Relaxed structures from a DFT study of Si on O's site in HfO2 (Pca21)

They can include metastable forms and reference structures, such as a clean host or a free molecule. Learned potentials proposed many of the starting structures, and made any amorphous part.

A periodic cell (Hf32O63Si, charge -2), relaxed in r2SCAN:
96
Lattice="10.4923 0 0 5.2462 -10.0601 0 5.2462 0 -10.1175" pbc="T T T"
Hf 18.515 -6.215 -10.1
Hf 10.631 -3.836 -10.11
Hf 15.882 -3.804 -10.082
Hf 8.005 -1.148 -10.106
O 6.345 -0.609 -9.18
O 19.529 -9.818 -8.963
O 17.108 -5.205 -8.861
O 9.208 -4.759 -8.87
O 14.495 -4.761 -8.858
O 11.779 -0.219 -8.884
O 14.443 -9.824 -8.806
O 11.879 -5.187 -8.833
O 13.902 -7.062 -8.383
O 16.406 -7.893 -8.31
O 11.184 -2.879 -8.281
O 8.554 -2.152 -8.293
O 13.802 -2.135 -8.317
O 8.442 -7.074 -8.236
O 5.902 -2.926 -8.191
Si 11.093 -8.299 -7.891
Hf 18.172 -8.876 -7.634
Hf 15.605 -6.111 -7.639
Hf 7.649 -3.822 -7.571
Hf 12.968 -3.826 -7.589
Hf 10.313 -1.194 -7.597
Hf 5.099 -1.01 -7.629
Hf 10.252 -6.024 -7.515
Hf 13.458 -8.597 -7.248
O 11.746 -0.21 -6.377
O 9.036 -9.898 -6.335
O 6.44 -5.258 -6.297
O 11.728 -5.221 -6.272
O 14.344 -4.863 -6.32
O 9.038 -4.798 -6.274
O 6.6 -0.423 -6.269
O 14.483 -10.003 -6.221
O 14.924 -7.344 -5.964
O 7.162 -7.895 -5.759
O 12.418 -2.881 -5.764
O 9.798 -2.231 -5.775
O 7.198 -2.959 -5.689
O 4.54 -2.178 -5.748
O 9.797 -7.07 -5.546
O 12.572 -7.986 -5.4
Hf 10.702 -8.877 -5.206
Hf 15.968 -8.939 -5.064
Hf 5.42 -3.835 -5.052
Hf 13.307 -1.193 -5.087
Hf 8.028 -6.2 -5.013
Hf 13.285 -6.144 -4.974
Hf 10.656 -3.866 -5.021
Hf 8.026 -1.216 -5.038
O 11.894 -0.199 -3.874
O 14.512 -9.86 -3.792
O 9.271 -9.849 -3.836
O 6.639 -5.216 -3.756
O 9.268 -4.812 -3.754
O 14.534 -4.848 -3.79
O 6.627 -0.203 -3.787
O 11.906 -5.211 -3.75
O 5.929 -7.886 -3.299
O 11.149 -7.896 -3.165
O 8.513 -7.154 -3.175
O 13.826 -7.157 -3.184
O 5.923 -2.852 -3.228
O 11.189 -2.856 -3.241
O 3.308 -2.159 -3.226
O 8.545 -2.187 -3.222
Hf 7.702 -8.902 -2.584
Hf 12.89 -8.87 -2.579
Hf 10.281 -1.177 -2.555
Hf 5.06 -1.14 -2.555
Hf 5.069 -6.22 -2.493
Hf 10.286 -6.215 -2.502
Hf 7.672 -3.86 -2.504
Hf 12.926 -3.834 -2.48
O 1.245 -0.202 -1.43
O 14.276 -9.911 -1.33
O 9.074 -9.841 -1.27
O 3.812 -4.841 -1.264
O 6.431 -0.178 -1.279
O 6.408 -5.21 -1.238
O 11.655 -5.197 -1.243
O 9.021 -4.849 -1.243
O 7.104 -7.878 -0.812
O 9.749 -2.175 -0.755
O 12.377 -7.894 -0.696
O 4.491 -7.212 -0.72
O 9.749 -7.188 -0.698
O 1.911 -2.867 -0.7
O 7.129 -2.871 -0.704
O 4.533 -2.16 -0.723
Hf 5.392 -8.975 -0.143
Hf 10.627 -8.885 -0.009
Hf 7.971 -6.215 -0.012
Hf 7.989 -1.154 -0.016

A periodic cell (Hf32O63Si, charge +4), relaxed in r2SCAN:
96
Lattice="10.4923 0 0 5.2462 -10.0601 0 5.2462 0 -10.1175" pbc="T T T"
Hf 13.336 -6.227 -10.101
Hf 10.676 -3.854 -10.11
Hf 8.08 -1.178 -10.113
Hf 13.337 -1.227 -10.079
O 9.285 -4.962 -8.856
O 14.55 -4.828 -8.868
O 14.553 -9.895 -8.829
O 20.196 -9.949 -8.771
O 17.217 -5.316 -8.822
O 11.925 -5.228 -8.846
O 11.892 -0.237 -8.84
O 16.305 -7.794 -8.461
O 6.032 -2.963 -8.417
O 8.601 -2.281 -8.409
O 11.118 -7.904 -8.31
O 13.759 -7.166 -8.301
O 11.192 -2.895 -8.303
O 13.886 -2.186 -8.296
O 8.662 -7.666 -8.218
Hf 12.994 -8.898 -7.587
Hf 15.528 -6.135 -7.588
Hf 10.44 -6.041 -7.597
Hf 7.72 -3.917 -7.606
Hf 12.954 -3.837 -7.588
Hf 17.619 -8.864 -7.451
Hf 5.172 -1.456 -7.504
Hf 10.207 -1.268 -7.543
Si 9.857 -8.78 -7.446
O 8.733 -9.85 -6.562
O 11.125 -9.736 -6.638
O 6.452 -5.156 -6.301
O 11.725 -5.202 -6.298
O 9.096 -4.986 -6.329
O 14.33 -4.812 -6.307
O 8.733 -0.042 -6.304
O 11.348 -0.098 -6.217
O 9.83 -7.526 -6.143
O 6.988 -2.648 -6.014
O 15.006 -7.256 -5.88
O 12.37 -2.796 -5.83
O 9.703 -2.35 -5.804
O 12.421 -7.851 -5.689
O 17.517 -7.809 -5.71
O 4.499 -2.155 -5.734
Hf 8.022 -6.202 -5.037
Hf 13.354 -6.23 -5.035
Hf 5.409 -3.863 -5.029
Hf 10.723 -3.879 -4.995
Hf 13.252 -1.17 -5.048
Hf 8.092 -1.36 -4.902
Hf 15.801 -8.773 -4.809
Hf 10.743 -8.696 -4.718
O 9.357 -9.961 -3.863
O 6.727 -0.143 -3.897
O 11.979 -5.253 -3.769
O 6.727 -5.245 -3.78
O 9.316 -4.903 -3.792
O 14.608 -4.886 -3.76
O 14.606 -10.009 -3.705
O 11.988 -0.165 -3.747
O 8.904 -7.409 -3.553
O 14.052 -7.373 -3.363
O 11.284 -2.89 -3.267
O 6.111 -2.825 -3.348
O 3.394 -2.227 -3.303
O 6.12 -7.857 -3.161
O 8.7 -2.282 -3.188
O 11.415 -7.842 -3.064
Hf 7.834 -8.912 -2.551
Hf 5.125 -1.236 -2.559
Hf 13.085 -8.966 -2.464
Hf 5.131 -6.206 -2.46
Hf 10.39 -6.172 -2.477
Hf 7.751 -3.909 -2.468
Hf 13.032 -3.875 -2.509
Hf 10.432 -1.264 -2.447
O 9.171 -9.909 -1.298
O 9.153 -4.887 -1.27
O 6.547 -0.261 -1.32
O 14.434 -9.919 -1.178
O 11.794 -5.297 -1.238
O 6.502 -5.207 -1.242
O 3.868 -4.902 -1.245
O 1.335 -0.257 -1.228
O 7.236 -7.876 -0.782
O 9.783 -7.263 -0.803
O 1.943 -2.874 -0.769
O 4.572 -2.217 -0.794
O 12.479 -7.985 -0.676
O 4.577 -7.239 -0.713
O 7.2 -2.874 -0.69
O 9.818 -2.231 -0.696
Hf 10.679 -8.957 -0.082
Hf 5.569 -8.931 -0.111
Hf 13.307 -6.288 -0.013
Hf 10.735 -3.909 -0.036

A periodic cell (Hf64O127Si, charge -2), relaxed in r2SCAN:
192
Lattice="0 10.0601 10.1175 0 10.0601 -10.1175 -10.4923 10.0601 0" pbc="T T T"
O -3.91 14.956 -8.891
O -6.477 15.287 -8.859
O -9.016 19.841 -8.91
O -7.135 17.929 -8.302
O -2.151 13.207 -8.247
Si -10.295 21.975 -7.833
Hf -0.136 8.977 -7.597
Hf -2.655 11.318 -7.598
Hf -5.411 13.919 -7.6
Hf -8.049 16.272 -7.578
O -1.457 10.138 -6.306
O -4.046 14.918 -6.337
O -6.655 15.26 -6.329
O -9.137 19.721 -6.275
O -0.693 7.858 -5.766
O -3.257 12.226 -5.753
O -5.928 12.918 -5.775
O -3.353 17.289 -5.788
O -5.948 17.918 -5.783
O -8.522 17.173 -5.709
O -8.409 22.173 -5.56
O -0.643 13.128 -5.421
Hf -10.28 21.342 -5.158
Hf -2.454 8.859 -5.053
Hf -5.041 11.236 -5.079
Hf -7.691 13.917 -5.062
Hf -10.311 16.267 -5.056
Hf -2.448 13.932 -5.005
Hf -5.076 16.252 -5.049
Hf -7.681 18.914 -5.029
O -1.208 5.213 -3.805
O -3.832 9.87 -3.799
O -6.44 10.251 -3.815
O -1.213 10.287 -3.82
O -9.076 14.878 -3.782
O -3.849 14.917 -3.782
O -6.46 15.272 -3.786
O -9.091 19.921 -3.787
O -3.826 19.938 -3.799
O -6.448 20.302 -3.776
O -9.066 24.974 -3.772
O -1.221 15.336 -3.748
O -7.166 12.907 -3.255
O -1.932 17.946 -3.268
O -1.906 7.897 -3.232
O -4.545 12.23 -3.25
O -9.792 17.252 -3.224
O -4.545 17.27 -3.247
O -7.164 17.933 -3.202
O -9.789 22.28 -3.18
O -7.154 23.004 -3.189
O -1.984 12.981 -3.127
Hf -0.164 8.927 -2.565
Hf -8.034 11.215 -2.555
Hf -0.182 3.852 -2.531
Hf -2.786 6.21 -2.532
Hf -5.406 8.892 -2.545
Hf -2.785 11.233 -2.535
Hf -5.434 13.902 -2.515
Hf -0.181 13.907 -2.538
Hf -8.05 16.246 -2.517
Hf -2.801 16.261 -2.513
Hf -5.423 18.944 -2.509
Hf -8.057 21.294 -2.544
O -1.401 5.231 -1.286
O -4.027 9.868 -1.273
O -6.643 10.263 -1.281
O -1.406 10.257 -1.279
O -9.298 14.89 -1.251
O -4.058 14.875 -1.262
O -9.279 19.929 -1.268
O -4.048 19.937 -1.267
O -6.665 20.31 -1.259
O -9.296 24.962 -1.258
O -6.688 15.252 -1.248
O -1.427 15.273 -1.246
O -0.755 2.84 -0.758
O -5.932 7.886 -0.755
O -8.598 12.216 -0.754
O -0.715 17.92 -0.767
O -3.317 7.207 -0.722
O -0.696 7.917 -0.712
O -3.329 12.217 -0.698
O -5.974 12.908 -0.703
O -0.694 12.924 -0.692
O -3.351 17.214 -0.718
O -8.567 17.263 -0.711
O -5.948 17.942 -0.703
O -8.555 22.282 -0.694
O -3.327 22.299 -0.716
O -5.934 22.997 -0.691
O -8.559 27.295 -0.701
Hf -10.352 11.19 -0.136
Hf -2.478 3.887 0.007
Hf -5.093 6.201 -0.014
Hf -7.676 8.872 -0.02
Hf -2.442 8.892 -0.003
Hf -5.064 11.229 -0.002
Hf -7.735 13.878 0.04
Hf -2.449 13.91 -0.002
Hf -5.088 16.241 0.009
Hf -10.317 16.299 -0.024
Hf -2.489 18.919 -0.011
Hf -7.689 18.954 0
Hf -10.307 21.3 -0.007
Hf -5.061 21.302 0.028
Hf -7.704 23.98 0.006
Hf -10.326 26.336 0.022
O -1.28 20.162 1.108
O -1.29 5.382 1.216
O -1.196 10.263 1.249
O -3.814 9.883 1.256
O -6.411 10.209 1.256
O -9.103 14.945 1.283
O -3.837 14.895 1.261
O -6.47 15.26 1.276
O -1.205 15.26 1.264
O -9.072 19.933 1.256
O -3.829 19.941 1.265
O -6.456 20.31 1.262
O -9.082 24.954 1.271
O -4.539 7.228 1.78
O -1.939 7.941 1.848
O -4.548 12.226 1.822
O -7.178 12.885 1.826
O -1.921 12.918 1.817
O -9.792 17.275 1.824
O -4.547 17.258 1.807
O -1.905 17.902 1.788
O -7.157 17.958 1.815
O -9.785 22.286 1.819
O -4.547 22.283 1.825
O -7.166 22.984 1.815
O -9.779 27.326 1.832
Hf -2.847 6.237 2.512
Hf -5.396 8.878 2.541
Hf -0.171 8.901 2.527
Hf -2.788 11.236 2.525
Hf -5.425 13.907 2.54
Hf -0.167 13.916 2.529
Hf -8.023 16.292 2.549
Hf -2.782 16.265 2.52
Hf -5.378 18.971 2.523
Hf -8.033 21.294 2.523
Hf -0.232 4.189 2.601
Hf -7.947 11.147 2.584
O -4.004 9.87 3.789
O -6.568 10.213 3.836
O -1.399 10.264 3.775
O -4.04 14.888 3.79
O -9.257 14.96 3.845
O -6.655 15.276 3.8
O -1.416 15.265 3.783
O -9.272 19.944 3.771
O -4.026 19.943 3.788
O -6.644 20.314 3.78
O -9.286 24.937 3.796
O -1.465 5.332 3.852
O -3.318 12.226 4.342
O -0.7 12.916 4.34
O -3.328 17.243 4.328
O -8.567 17.293 4.346
O -5.935 17.948 4.333
O -8.559 22.29 4.339
O -0.683 7.923 4.365
O -5.92 12.926 4.356
Hf -2.446 8.894 5.045
Hf -7.674 18.959 5.048
Hf -10.313 21.294 5.046
Hf -5.06 11.224 5.065
Hf -7.685 13.901 5.1
Hf -2.449 13.92 5.05
Hf -10.316 16.3 5.116
Hf -5.069 16.257 5.052
O -1.208 10.254 6.29
O -3.824 14.904 6.315
O -6.44 15.278 6.328
O -9.07 19.937 6.281
O -4.545 12.233 6.875
O -1.923 12.915 6.851
O -9.768 17.271 6.882
O -4.527 17.269 6.853
O -7.157 17.95 6.863
O -9.794 22.276 6.869
Hf -0.191 8.879 7.562
Hf -2.802 11.242 7.583
Hf -5.412 13.914 7.601
Hf -8.032 16.265 7.607
O -1.44 10.203 8.78
O -4.036 14.921 8.836
O -9.242 19.859 8.784
O -6.658 15.277 8.852

A periodic cell (Hf64O127Si), relaxed in r2SCAN:
192
Lattice="0 10.0601 10.1175 0 10.0601 -10.1175 -10.4923 10.0601 0" pbc="T T T"
O -3.898 14.926 -8.882
O -6.482 15.289 -8.865
O -9.052 19.803 -8.938
O -1.045 10.629 -8.728
O -7.145 17.932 -8.302
O -2.103 13.117 -8.238
Si -10.391 21.842 -7.919
Hf -5.44 13.94 -7.591
Hf -8.046 16.265 -7.577
Hf -0.098 8.916 -7.543
Hf -2.839 11.322 -7.541
O -1.448 10.204 -6.305
O -4.059 14.92 -6.327
O -6.664 15.264 -6.328
O -9.129 19.711 -6.262
O -0.692 7.875 -5.774
O -5.959 12.92 -5.781
O -3.357 17.289 -5.782
O -5.948 17.921 -5.782
O -3.327 12.247 -5.729
O -8.53 17.174 -5.711
O -8.5 22.237 -5.748
O -0.699 13.092 -5.507
Hf -10.295 21.335 -5.154
Hf -7.705 13.92 -5.062
Hf -10.311 16.26 -5.055
Hf -2.451 8.887 -5.045
Hf -5.088 11.251 -5.049
Hf -2.47 13.94 -4.999
Hf -5.086 16.256 -5.042
Hf -7.671 18.903 -5.015
O -1.218 5.224 -3.805
O -3.838 9.876 -3.802
O -6.452 10.236 -3.812
O -1.21 10.284 -3.81
O -9.092 14.881 -3.784
O -3.865 14.911 -3.772
O -6.473 15.277 -3.785
O -1.232 15.323 -3.757
O -9.089 19.944 -3.791
O -3.825 19.943 -3.788
O -6.449 20.299 -3.78
O -9.073 24.975 -3.789
O -7.159 12.909 -3.268
O -1.91 7.901 -3.248
O -4.562 12.227 -3.228
O -9.792 17.262 -3.232
O -4.543 17.27 -3.244
O -7.166 17.935 -3.194
O -1.93 17.947 -3.243
O -9.779 22.304 -3.244
O -7.156 22.979 -3.241
O -1.979 12.972 -3.147
Hf -8.003 11.202 -2.598
Hf -0.186 3.863 -2.547
Hf -2.789 6.213 -2.535
Hf -5.401 8.882 -2.541
Hf -0.166 8.923 -2.55
Hf -2.792 11.235 -2.526
Hf -5.441 13.912 -2.507
Hf -0.181 13.905 -2.535
Hf -8.058 16.249 -2.514
Hf -2.804 16.255 -2.526
Hf -5.422 18.944 -2.509
Hf -8.057 21.293 -2.533
O -1.409 5.226 -1.28
O -4.027 9.867 -1.27
O -6.637 10.259 -1.284
O -1.41 10.26 -1.27
O -9.301 14.891 -1.253
O -4.055 14.91 -1.258
O -9.284 19.931 -1.264
O -4.048 19.933 -1.26
O -6.665 20.311 -1.256
O -9.292 24.957 -1.268
O -6.686 15.264 -1.246
O -1.425 15.293 -1.245
O -0.749 2.844 -0.778
O -5.935 7.871 -0.76
O -8.56 12.231 -0.794
O -3.324 7.202 -0.723
O -0.706 7.907 -0.716
O -3.337 12.231 -0.7
O -5.969 12.923 -0.692
O -0.702 12.931 -0.698
O -8.575 17.257 -0.701
O -3.343 17.262 -0.725
O -5.947 17.942 -0.701
O -0.699 17.951 -0.716
O -8.575 22.29 -0.713
O -3.337 22.305 -0.715
O -5.949 22.983 -0.712
O -8.563 27.29 -0.706
Hf -10.26 11.225 -0.273
Hf -2.478 3.879 0
Hf -5.087 6.187 -0.019
Hf -7.663 8.854 -0.031
Hf -2.447 8.892 0
Hf -5.067 11.233 -0.006
Hf -7.732 13.894 0.031
Hf -2.457 13.923 0.005
Hf -5.103 16.243 0.016
Hf -10.327 16.29 -0.017
Hf -7.692 18.948 0.005
Hf -2.492 18.887 -0.021
Hf -10.317 21.301 0.004
Hf -5.074 21.3 0.009
Hf -7.71 23.975 0.003
Hf -10.317 26.319 0.011
O -1.295 5.342 1.235
O -3.822 9.886 1.26
O -6.423 10.2 1.252
O -1.203 10.261 1.262
O -9.134 14.898 1.293
O -3.837 14.924 1.264
O -6.478 15.249 1.277
O -1.222 15.305 1.272
O -9.067 19.938 1.259
O -3.746 19.987 1.258
O -6.431 20.293 1.266
O -9.093 24.958 1.262
O -4.549 7.215 1.777
O -1.943 7.93 1.842
O -4.567 12.231 1.818
O -7.255 12.863 1.826
O -1.932 12.932 1.814
O -9.803 17.267 1.82
O -4.515 17.299 1.781
O -7.161 17.938 1.818
O -1.882 18.048 1.786
O -9.796 22.294 1.82
O -4.589 22.288 1.834
O -7.18 22.984 1.809
O -9.791 27.305 1.854
Hf -2.857 6.24 2.517
Hf -5.392 8.874 2.543
Hf -0.18 8.898 2.534
Hf -7.956 11.073 2.54
Hf -2.795 11.24 2.53
Hf -5.438 13.899 2.55
Hf -0.18 13.923 2.53
Hf -8.054 16.273 2.546
Hf -2.782 16.3 2.518
Hf -5.409 18.956 2.54
Hf -8.047 21.3 2.534
Hf -0.287 4.143 2.611
O -1.479 5.321 3.844
O -4.016 9.874 3.796
O -6.588 10.214 3.825
O -1.416 10.266 3.796
O -9.296 14.942 3.831
O -4.047 14.923 3.768
O -6.68 15.267 3.796
O -1.427 15.285 3.784
O -9.293 19.944 3.771
O -4.063 19.971 3.788
O -6.672 20.307 3.788
O -9.294 24.938 3.793
O -3.336 12.242 4.332
O -0.708 12.925 4.34
O -8.583 17.277 4.339
O -3.331 17.28 4.31
O -5.949 17.941 4.322
O -0.698 7.921 4.372
O -5.936 12.922 4.352
O -8.578 22.286 4.353
Hf -2.454 13.924 5.046
Hf -7.698 18.944 5.042
Hf -2.458 8.896 5.06
Hf -5.063 11.226 5.071
Hf -7.705 13.895 5.073
Hf -10.329 16.295 5.106
Hf -5.075 16.259 5.054
Hf -10.33 21.294 5.053
O -1.211 10.255 6.336
O -3.831 14.906 6.306
O -6.449 15.275 6.318
O -9.08 19.929 6.267
O -1.925 12.916 6.845
O -4.527 17.267 6.845
O -4.536 12.23 6.879
O -9.776 17.264 6.883
O -7.161 17.945 6.858
O -9.797 22.263 6.893
Hf -0.189 8.86 7.563
Hf -2.8 11.246 7.599
Hf -5.421 13.912 7.586
Hf -8.029 16.255 7.595
O -9.216 19.862 8.744
O -4.035 14.907 8.832
O -6.66 15.267 8.843
O -1.431 10.208 8.88

A periodic cell (Hf64O127Si, charge +2), relaxed in r2SCAN:
192
Lattice="0 10.0601 10.1175 0 10.0601 -10.1175 -10.4923 10.0601 0" pbc="T T T"
O -3.828 14.863 -8.856
O -6.456 15.288 -8.853
O -1.117 10.374 -8.804
O -7.189 17.969 -8.284
Si -0.216 11.688 -8.121
O -1.665 12.737 -8.111
Hf -5.434 13.935 -7.582
Hf -8.034 16.256 -7.582
Hf -0.149 8.82 -7.519
Hf -2.976 11.164 -7.486
O -1.477 10.204 -6.308
O -4.027 14.899 -6.322
O -6.651 15.271 -6.329
O -9.192 19.795 -6.285
O -0.705 7.868 -5.769
O -5.957 12.915 -5.79
O -3.343 17.27 -5.793
O -5.951 17.931 -5.776
O -3.352 12.228 -5.734
O -8.559 17.209 -5.749
O -8.53 22.27 -5.748
O -0.679 13.057 -5.633
Hf -7.697 13.917 -5.066
Hf -10.31 16.242 -5.054
Hf -10.31 21.312 -5.138
Hf -2.467 8.868 -5.011
Hf -5.114 11.253 -5.009
Hf -2.459 13.917 -5.008
Hf -5.078 16.258 -5.043
Hf -7.69 18.905 -5.024
O -1.223 5.229 -3.808
O -3.84 9.875 -3.786
O -6.456 10.225 -3.789
O -1.204 10.266 -3.814
O -9.091 14.875 -3.789
O -3.85 14.899 -3.782
O -6.469 15.274 -3.788
O -1.22 15.291 -3.787
O -9.088 19.935 -3.799
O -3.831 19.931 -3.793
O -6.454 20.294 -3.793
O -9.061 24.977 -3.768
O -7.152 12.896 -3.283
O -1.918 17.926 -3.264
O -9.78 22.3 -3.268
O -1.913 7.898 -3.24
O -4.561 12.226 -3.217
O -1.951 12.939 -3.207
O -9.79 17.257 -3.245
O -4.54 17.262 -3.249
O -7.17 17.937 -3.211
O -7.148 22.973 -3.236
Hf -0.182 3.871 -2.566
Hf -7.991 11.197 -2.598
Hf -2.799 6.216 -2.548
Hf -5.412 8.875 -2.513
Hf -0.161 8.912 -2.547
Hf -2.791 11.23 -2.518
Hf -5.434 13.917 -2.507
Hf -0.166 13.901 -2.531
Hf -2.8 16.244 -2.529
Hf -8.058 16.255 -2.517
Hf -5.421 18.94 -2.518
Hf -8.057 21.288 -2.539
O -1.42 5.238 -1.284
O -4.029 9.861 -1.261
O -1.408 10.247 -1.276
O -6.643 10.259 -1.261
O -4.05 14.908 -1.262
O -6.682 15.269 -1.256
O -1.417 15.282 -1.262
O -9.279 19.928 -1.27
O -4.039 19.933 -1.263
O -6.657 20.313 -1.267
O -9.281 24.95 -1.26
O -9.306 14.896 -1.247
O -0.774 2.873 -0.808
O -8.566 12.24 -0.808
O -3.339 7.195 -0.721
O -5.966 7.884 -0.713
O -0.707 7.891 -0.719
O -3.336 12.228 -0.705
O -5.972 12.924 -0.69
O -0.704 12.916 -0.717
O -8.585 17.251 -0.696
O -3.341 17.263 -0.725
O -5.953 17.942 -0.706
O -0.706 17.948 -0.722
O -8.573 22.288 -0.722
O -3.318 22.29 -0.701
O -5.941 22.976 -0.71
O -8.555 27.295 -0.679
Hf -10.282 11.242 -0.408
Hf -2.479 3.904 -0.077
Hf -5.082 6.198 -0.012
Hf -7.695 8.891 0.011
Hf -2.449 8.89 -0.006
Hf -5.073 11.23 0.002
Hf -7.722 13.907 0.01
Hf -2.45 13.913 0.003
Hf -5.097 16.244 0.011
Hf -10.328 16.285 -0.003
Hf -2.473 18.887 -0.022
Hf -7.7 18.956 -0.012
Hf -10.32 21.295 0.002
Hf -5.08 21.285 -0.009
Hf -7.702 23.963 0.009
Hf -10.314 26.308 -0.006
O -9.111 10.032 1.231
O -1.269 5.187 1.254
O -3.833 9.865 1.266
O -6.446 10.232 1.276
O -1.21 10.244 1.255
O -9.116 14.875 1.316
O -3.839 14.901 1.26
O -6.481 15.253 1.27
O -1.212 15.291 1.264
O -9.079 19.92 1.257
O -3.829 19.906 1.267
O -6.45 20.308 1.266
O -9.079 24.963 1.267
O -4.563 7.186 1.795
O -1.925 7.884 1.811
O -4.575 12.226 1.82
O -7.281 12.887 1.826
O -1.927 12.92 1.811
O -9.816 17.223 1.84
O -4.544 17.256 1.803
O -7.179 17.945 1.805
O -1.91 17.989 1.796
O -9.786 22.291 1.81
O -4.501 22.316 1.811
O -7.154 22.974 1.813
O -9.777 27.331 1.812
Hf -2.849 6.236 2.521
Hf -5.41 8.876 2.537
Hf -0.176 8.891 2.529
Hf -2.803 11.235 2.526
Hf -5.434 13.904 2.543
Hf -0.178 13.915 2.529
Hf -8.027 16.279 2.548
Hf -2.798 16.263 2.524
Hf -5.452 18.917 2.53
Hf -8.053 21.29 2.536
Hf -7.969 11.163 2.617
Hf -0.184 4.146 2.674
O -1.407 5.308 3.796
O -4.036 9.868 3.795
O -6.624 10.23 3.81
O -1.422 10.252 3.779
O -4.048 14.903 3.774
O -6.666 15.267 3.801
O -1.419 15.278 3.783
O -9.299 19.942 3.769
O -4.103 19.934 3.817
O -6.683 20.302 3.799
O -9.282 24.946 3.789
O -9.254 14.956 3.864
O -3.334 12.23 4.335
O -5.952 12.908 4.338
O -0.704 12.924 4.345
O -8.579 17.283 4.338
O -3.332 17.264 4.33
O -5.964 17.926 4.321
O -0.696 7.919 4.371
O -8.581 22.286 4.36
Hf -2.458 13.915 5.044
Hf -10.334 21.286 5.048
Hf -2.462 8.894 5.05
Hf -5.065 11.227 5.07
Hf -7.684 13.912 5.102
Hf -10.308 16.324 5.135
Hf -5.076 16.253 5.055
Hf -7.698 18.941 5.053
O -1.223 10.246 6.309
O -3.835 14.902 6.312
O -6.443 15.27 6.329
O -9.086 19.927 6.272
O -1.928 12.921 6.843
O -4.539 12.225 6.876
O -9.768 17.257 6.899
O -4.535 17.265 6.861
O -7.158 17.939 6.869
O -9.813 22.238 6.931
Hf -0.195 8.855 7.547
Hf -2.808 11.242 7.574
Hf -5.418 13.904 7.59
Hf -8.016 16.259 7.622
O -1.433 10.201 8.819
O -4.012 14.885 8.845
O -9.192 19.811 8.757
O -6.639 15.266 8.858
